Relaxed structures: K2CdZnAs2

In K2CdZnAs2, every As atom was replaced by P, Sb or Bi. Each began in the structure of K2CdZnAs2, and the atoms and the lattice relaxed within its symmetry.

K2CdZnP2 (P-6m2), held on the lattice of K2CdZnAs2, relaxed in PBEsol:
{"group": "P-6m2", "cell": {"a": 4.369, "c": 10.08}, "sites": [["Cd", "1c", "1/3", "2/3", 0], ["K", "2i", "2/3", "1/3", 0.2537], ["P", "1a", 0, 0, 0], ["P", "1d", "1/3", "2/3", 0.5], ["Zn", "1b", 0, 0, 0.5]]}
